Relaxed structures: CuAgHgSiTe4

In CuAgHgSiTe4, every Hg atom was replaced by Mn, Zn or Cd. Each began in the structure of CuAgHgSiTe4, and the atoms and the lattice relaxed within its symmetry.

CuAgMnSiTe4 (I-4), held on the lattice of CuAgHgSiTe4, spin-polarized, relaxed in HSE06:
{"group": "I-4", "cell": {"a": 6.255, "c": 12.205}, "sites": [["Ag", "2d", 0, 0.5, 0.75], ["Cu", "2c", 0, 0.5, 0.25], ["Mn", "2a", 0, 0, 0], ["Si", "2b", 0, 0, 0.5], ["Te", "8g", 0.2189, 0.7565, 0.3763]]}

CuAgMnSiTe4 (I-4), held on the lattice of CuAgHgSiTe4, spin-polarized, relaxed in PBEsol:
{"group": "I-4", "cell": {"a": 6.22, "c": 11.935}, "sites": [["Ag", "2d", 0, 0.5, 0.75], ["Cu", "2c", 0, 0.5, 0.25], ["Mn", "2a", 0, 0, 0], ["Si", "2b", 0, 0, 0.5], ["Te", "8g", 0.2256, 0.7488, 0.3748]]}

CuAgMnSiTe4 (I-4), held on the lattice of CuAgHgSiTe4, spin-polarized, relaxed in r2SCAN:
{"group": "I-4", "cell": {"a": 6.278, "c": 12.061}, "sites": [["Ag", "2d", 0, 0.5, 0.75], ["Cu", "2c", 0, 0.5, 0.25], ["Mn", "2a", 0, 0, 0], ["Si", "2b", 0, 0, 0.5], ["Te", "8g", 0.2204, 0.7526, 0.3752]]}
